Relaxed structures: InSbS

In InSbS, a fraction x of the Sb atoms was replaced by Bi. Every composition used one cell of 12 atoms with 4 of these sites, and the atoms and the lattice relaxed.

InSbS (C2/m), relaxed in r2SCAN+rVV10:
{"group": "C2/m", "cell": {"a": 12.235, "b": 3.985, "c": 7.87, "beta": 112.84}, "sites": [["In", "4i", 0.176, 0, 0.1062], ["S", "4i", 0.1109, 0.5, 0.8878], ["Sb", "4i", 0.1584, 0, 0.448]]}

InSbS (started in C2/m), relaxed in HSE06+D3(BJ):
{"group": "P-1", "cell": {"a": 3.943, "b": 6.286, "c": 7.622, "alpha": 67.08, "beta": 90.0, "gamma": 71.73}, "sites": [["In", "2i", 0.1712, 0.6577, 0.0999], ["S", "2i", 0.3931, 0.2137, 0.1275], ["Sb", "2i", 0.1554, 0.6892, 0.4499]]}

In4BiSb3S4 (P1), relaxed in rVV10:
12
Lattice="6.1744 -2.0491 -0.1394 2.9253 2.0503 7.1331 -0.001 -8.1996 -0.0001" pbc="T T T"
In 1.804 -8.201 0.654
In 1.826 -4.098 0.672
S 4.444 -8.205 0.807
S 4.465 -4.094 0.805
Sb 6.678 -6.153 3.04
Bi 6.534 -2.044 3.041
Sb 2.444 -6.152 3.956
Sb 2.43 -2.047 3.961
S 4.679 -4.085 6.186
S 4.672 -0.013 6.182
In 7.311 -4.101 6.337
In 7.306 0.002 6.321

In4BiSb3S4 (P1), relaxed in r2SCAN+rVV10:
12
Lattice="6.1288 -2.0038 -0.0171 3.0472 2.0049 7.2156 -0.001 -8.018 -0.0001" pbc="T T T"
In 1.828 -8.019 0.738
S 4.42 -8.023 0.816
In 1.849 -4.007 0.754
S 4.44 -4.004 0.815
Sb 6.709 -6.016 3.214
Bi 6.562 -1.999 3.212
Sb 2.482 -6.019 3.983
Sb 2.468 -1.999 3.989
S 4.782 -3.995 6.384
S 4.778 -0.012 6.379
In 7.365 0.002 6.446
In 7.368 -4.01 6.46

In4BiSb3S4 (P1), relaxed in HSE06+D3(BJ):
12
Lattice="5.9984 -1.985 -0.0886 2.8969 1.9862 6.8485 -0.001 -7.9427 -0.0003" pbc="T T T"
In 1.743 -7.943 0.632
In 1.759 -3.97 0.644
S 4.309 -7.946 0.842
S 4.325 -3.968 0.844
Sb 6.491 -5.962 3
Bi 6.347 -1.978 3.001
Sb 2.427 -5.962 3.76
Sb 2.406 -1.98 3.763
S 4.611 -3.959 5.915
S 4.607 -0.01 5.913
In 7.172 -3.971 6.129
In 7.171 0.001 6.115

In2BiSbS2 (Cm), relaxed in rVV10:
{"group": "Cm", "cell": {"a": 12.426, "b": 4.129, "c": 7.929, "beta": 115.99}, "sites": [["Bi", "2a", 0.3522, 0.5, 0.5568], ["In", "2a", 0.168, 0, 0.0939], ["In", "2a", 0.3283, 0.5, 0.9067], ["S", "2a", 0.1058, 0.5, 0.8692], ["S", "2a", 0.3896, 0, 0.1319], ["Sb", "2a", 0.1562, 0, 0.4416]]}

In2BiSbS2 (Cm), relaxed in r2SCAN+rVV10:
{"group": "Cm", "cell": {"a": 12.28, "b": 4.036, "c": 7.852, "beta": 113.69}, "sites": [["Bi", "2a", 0.3507, 0.5, 0.5533], ["In", "2a", 0.1715, 0, 0.1014], ["In", "2a", 0.3237, 0.5, 0.8984], ["S", "2a", 0.1086, 0.5, 0.8828], ["S", "2a", 0.3859, 0, 0.1177], ["Sb", "2a", 0.1596, 0, 0.4465]]}

In2BiSbS2 (Cm), relaxed in HSE06+D3(BJ):
{"group": "Cm", "cell": {"a": 12.105, "b": 4.008, "c": 7.546, "beta": 116.22}, "sites": [["Bi", "2a", 0.3526, 0.5, 0.5517], ["In", "2a", 0.165, 0, 0.0899], ["In", "2a", 0.3307, 0.5, 0.9101], ["S", "2a", 0.1059, 0.5, 0.8607], ["S", "2a", 0.3896, 0, 0.1402], ["Sb", "2a", 0.1564, 0, 0.4474]]}

In4Bi3SbS4 (P1), relaxed in rVV10:
12
Lattice="6.2825 -2.0767 -0.1902 2.9156 2.078 6.9333 -0.0008 -8.3092 -0.0003" pbc="T T T"
In 1.816 -4.153 0.546
In 1.821 -8.309 0.566
S 4.459 -8.293 0.845
S 4.45 -4.17 0.84
Bi 6.672 -6.235 2.899
Bi 6.653 -2.073 2.906
Bi 2.551 -6.238 3.845
Sb 2.416 -2.072 3.853
S 4.759 -4.16 5.894
S 4.784 0.008 5.896
In 7.389 -4.155 6.172
In 7.414 0.002 6.194

In4Bi3SbS4 (P1), relaxed in r2SCAN+rVV10:
12
Lattice="6.1822 -2.0291 -0.0678 3.0097 2.0299 7.0975 -0.0006 -8.1183 0" pbc="T T T"
In 1.838 -8.117 0.685
In 1.837 -4.059 0.668
S 4.43 -8.104 0.825
S 4.425 -4.073 0.819
Bi 6.639 -6.095 3.098
Bi 6.619 -2.023 3.105
Bi 2.568 -6.095 3.93
Sb 2.433 -2.023 3.931
S 4.787 -4.064 6.203
S 4.807 0.007 6.207
In 7.371 -4.061 6.343
In 7.392 0.002 6.364

In4Bi3SbS4 (P1), relaxed in HSE06+D3(BJ) (doubtful: it relaxed to a cell whose proportions differ from the given one's by over 8%):
12
Lattice="6.1726 -2.0228 -0.2176 2.8252 2.0235 6.449 0 -8.091 -0.0007" pbc="T T T"
In 1.753 -4.044 0.431
In 1.759 -8.092 0.454
S 4.317 -8.077 0.865
S 4.304 -4.059 0.86
Bi 6.53 -6.07 2.684
Bi 6.508 -2.021 2.693
Bi 2.493 -6.074 3.546
Sb 2.369 -2.016 3.555
S 4.702 -4.051 5.361
S 4.724 0.008 5.365
In 7.253 -4.046 5.775
In 7.274 0.002 5.795

InBiS (C2/m), relaxed in r2SCAN+rVV10:
{"group": "C2/m", "cell": {"a": 12.47, "b": 4.086, "c": 7.805, "beta": 115.55}, "sites": [["Bi", "4i", 0.1512, 0, 0.4436], ["In", "4i", 0.1707, 0, 0.0927], ["S", "4i", 0.1126, 0.5, 0.8713]]}

InBiS (started in C2/m), relaxed in HSE06+D3(BJ):
{"group": "P-1", "cell": {"a": 4.066, "b": 6.529, "c": 7.284, "alpha": 104.43, "beta": 106.2, "gamma": 108.13}, "sites": [["Bi", "2i", 0.2958, 0.1466, 0.445], ["In", "2i", 0.087, 0.2472, 0.9264], ["S", "2i", 0.2306, 0.6199, 0.8412]]}
